Relaxed structures: TiSiC2

In TiSiC2, every Ti atom was replaced by Zr, Mo or Hf. Each began in the structure of TiSiC2, and the atoms and the lattice relaxed within its symmetry.

TiSiC2 (R3m), relaxed in r2SCAN (VASP):
{"group": "R3m", "cell": {"a": 3.186, "c": 63.888}, "sites": [["C", "3a", 0, 0, 0.0319], ["C", "3a", 0, 0, 0.1541], ["C", "3a", 0, 0, 0.2814], ["C", "3a", 0, 0, 0.4433], ["C", "3a", 0, 0, 0.5316], ["C", "3a", 0, 0, 0.6595], ["C", "3a", 0, 0, 0.7375], ["C", "3a", 0, 0, 0.9093], ["Si", "3a", 0, 0, 0.0019], ["Si", "3a", 0, 0, 0.2517], ["Si", "3a", 0, 0, 0.4138], ["Si", "3a", 0, 0, 0.7078], ["Ti", "3a", 0, 0, 0.1222], ["Ti", "3a", 0, 0, 0.4995], ["Ti", "3a", 0, 0, 0.627], ["Ti", "3a", 0, 0, 0.8767]]}

TiSiC2 (R3m), relaxed in PBEsol (VASP):
{"group": "R3m", "cell": {"a": 3.174, "c": 63.671}, "sites": [["C", "3a", 0, 0, 0.0318], ["C", "3a", 0, 0, 0.1542], ["C", "3a", 0, 0, 0.2813], ["C", "3a", 0, 0, 0.4435], ["C", "3a", 0, 0, 0.5316], ["C", "3a", 0, 0, 0.6594], ["C", "3a", 0, 0, 0.7376], ["C", "3a", 0, 0, 0.9091], ["Si", "3a", 0, 0, 0.0017], ["Si", "3a", 0, 0, 0.2515], ["Si", "3a", 0, 0, 0.4139], ["Si", "3a", 0, 0, 0.7077], ["Ti", "3a", 0, 0, 0.1225], ["Ti", "3a", 0, 0, 0.4996], ["Ti", "3a", 0, 0, 0.6269], ["Ti", "3a", 0, 0, 0.8766]]}

ZrSiC2 (R3m), relaxed in r2SCAN (VASP):
{"group": "R3m", "cell": {"a": 3.313, "c": 67.359}, "sites": [["C", "3a", 0, 0, 0.0323], ["C", "3a", 0, 0, 0.1521], ["C", "3a", 0, 0, 0.2818], ["C", "3a", 0, 0, 0.4391], ["C", "3a", 0, 0, 0.5319], ["C", "3a", 0, 0, 0.6621], ["C", "3a", 0, 0, 0.7357], ["C", "3a", 0, 0, 0.912], ["Si", "3a", 0, 0, 0.0039], ["Si", "3a", 0, 0, 0.2538], ["Si", "3a", 0, 0, 0.4112], ["Si", "3a", 0, 0, 0.7075], ["Zr", "3a", 0, 0, 0.1193], ["Zr", "3a", 0, 0, 0.4991], ["Zr", "3a", 0, 0, 0.6287], ["Zr", "3a", 0, 0, 0.8784]]}

ZrSiC2 (R3m), relaxed in PBEsol (VASP):
{"group": "R3m", "cell": {"a": 3.294, "c": 67.202}, "sites": [["C", "3a", 0, 0, 0.0881], ["C", "3a", 0, 0, 0.2643], ["C", "3a", 0, 0, 0.3379], ["C", "3a", 0, 0, 0.4681], ["C", "3a", 0, 0, 0.5608], ["C", "3a", 0, 0, 0.7182], ["C", "3a", 0, 0, 0.8479], ["C", "3a", 0, 0, 0.9677], ["Si", "3a", 0, 0, 0.2926], ["Si", "3a", 0, 0, 0.5888], ["Si", "3a", 0, 0, 0.7464], ["Si", "3a", 0, 0, 0.9963], ["Zr", "3a", 0, 0, 0.1215], ["Zr", "3a", 0, 0, 0.3712], ["Zr", "3a", 0, 0, 0.5007], ["Zr", "3a", 0, 0, 0.8805]]}

MoSiC2 (R3m), unstable to distortion according to a learned potential, relaxed in r2SCAN (VASP):
{"group": "R3m", "cell": {"a": 3.109, "c": 66.104}, "sites": [["C", "3a", 0, 0, 0.0896], ["C", "3a", 0, 0, 0.2635], ["C", "3a", 0, 0, 0.3394], ["C", "3a", 0, 0, 0.4694], ["C", "3a", 0, 0, 0.5592], ["C", "3a", 0, 0, 0.7184], ["C", "3a", 0, 0, 0.8475], ["C", "3a", 0, 0, 0.968], ["Mo", "3a", 0, 0, 0.1222], ["Mo", "3a", 0, 0, 0.3714], ["Mo", "3a", 0, 0, 0.5002], ["Mo", "3a", 0, 0, 0.8771], ["Si", "3a", 0, 0, 0.2922], ["Si", "3a", 0, 0, 0.5876], ["Si", "3a", 0, 0, 0.7482], ["Si", "3a", 0, 0, 0.997]]}

MoSiC2 (R3m), unstable to distortion according to a learned potential, relaxed in PBEsol (VASP):
{"group": "R3m", "cell": {"a": 3.093, "c": 66.035}, "sites": [["C", "3a", 0, 0, 0.0898], ["C", "3a", 0, 0, 0.2635], ["C", "3a", 0, 0, 0.3396], ["C", "3a", 0, 0, 0.4694], ["C", "3a", 0, 0, 0.5591], ["C", "3a", 0, 0, 0.7185], ["C", "3a", 0, 0, 0.8474], ["C", "3a", 0, 0, 0.9681], ["Mo", "3a", 0, 0, 0.122], ["Mo", "3a", 0, 0, 0.3714], ["Mo", "3a", 0, 0, 0.5], ["Mo", "3a", 0, 0, 0.8769], ["Si", "3a", 0, 0, 0.2922], ["Si", "3a", 0, 0, 0.5875], ["Si", "3a", 0, 0, 0.7483], ["Si", "3a", 0, 0, 0.9971]]}

HfSiC2 (R3m), relaxed in r2SCAN (VASP):
{"group": "R3m", "cell": {"a": 3.301, "c": 66.508}, "sites": [["C", "3a", 0, 0, 0.0323], ["C", "3a", 0, 0, 0.1525], ["C", "3a", 0, 0, 0.2818], ["C", "3a", 0, 0, 0.4401], ["C", "3a", 0, 0, 0.5318], ["C", "3a", 0, 0, 0.6615], ["C", "3a", 0, 0, 0.7361], ["C", "3a", 0, 0, 0.9113], ["Hf", "3a", 0, 0, 0.1199], ["Hf", "3a", 0, 0, 0.4991], ["Hf", "3a", 0, 0, 0.6283], ["Hf", "3a", 0, 0, 0.878], ["Si", "3a", 0, 0, 0.0035], ["Si", "3a", 0, 0, 0.2535], ["Si", "3a", 0, 0, 0.4119], ["Si", "3a", 0, 0, 0.7076]]}

HfSiC2 (R3m), relaxed in PBEsol (VASP):
{"group": "R3m", "cell": {"a": 3.286, "c": 66.474}, "sites": [["C", "3a", 0, 0, 0.0322], ["C", "3a", 0, 0, 0.1525], ["C", "3a", 0, 0, 0.2818], ["C", "3a", 0, 0, 0.44], ["C", "3a", 0, 0, 0.5319], ["C", "3a", 0, 0, 0.6616], ["C", "3a", 0, 0, 0.7361], ["C", "3a", 0, 0, 0.9113], ["Hf", "3a", 0, 0, 0.12], ["Hf", "3a", 0, 0, 0.4992], ["Hf", "3a", 0, 0, 0.6284], ["Hf", "3a", 0, 0, 0.8781], ["Si", "3a", 0, 0, 0.0034], ["Si", "3a", 0, 0, 0.2533], ["Si", "3a", 0, 0, 0.4117], ["Si", "3a", 0, 0, 0.7075]]}

HfSiC2 (R3m), held on the lattice of TiSiC2, relaxed in r2SCAN (VASP):
{"group": "R3m", "cell": {"a": 3.186, "c": 63.887}, "sites": [["C", "3a", 0, 0, 0.0323], ["C", "3a", 0, 0, 0.1523], ["C", "3a", 0, 0, 0.2818], ["C", "3a", 0, 0, 0.4395], ["C", "3a", 0, 0, 0.532], ["C", "3a", 0, 0, 0.662], ["C", "3a", 0, 0, 0.7359], ["C", "3a", 0, 0, 0.9119], ["Hf", "3a", 0, 0, 0.1197], ["Hf", "3a", 0, 0, 0.4993], ["Hf", "3a", 0, 0, 0.6287], ["Hf", "3a", 0, 0, 0.8785], ["Si", "3a", 0, 0, 0.0034], ["Si", "3a", 0, 0, 0.2534], ["Si", "3a", 0, 0, 0.4112], ["Si", "3a", 0, 0, 0.7072]]}

HfSiC2 (R3m), held on the lattice of TiSiC2, relaxed in PBEsol (VASP):
{"group": "R3m", "cell": {"a": 3.174, "c": 63.67}, "sites": [["C", "3a", 0, 0, 0.0881], ["C", "3a", 0, 0, 0.2642], ["C", "3a", 0, 0, 0.3379], ["C", "3a", 0, 0, 0.4679], ["C", "3a", 0, 0, 0.5605], ["C", "3a", 0, 0, 0.7182], ["C", "3a", 0, 0, 0.8477], ["C", "3a", 0, 0, 0.9678], ["Hf", "3a", 0, 0, 0.1214], ["Hf", "3a", 0, 0, 0.3712], ["Hf", "3a", 0, 0, 0.5005], ["Hf", "3a", 0, 0, 0.8802], ["Si", "3a", 0, 0, 0.293], ["Si", "3a", 0, 0, 0.589], ["Si", "3a", 0, 0, 0.7468], ["Si", "3a", 0, 0, 0.9967]]}
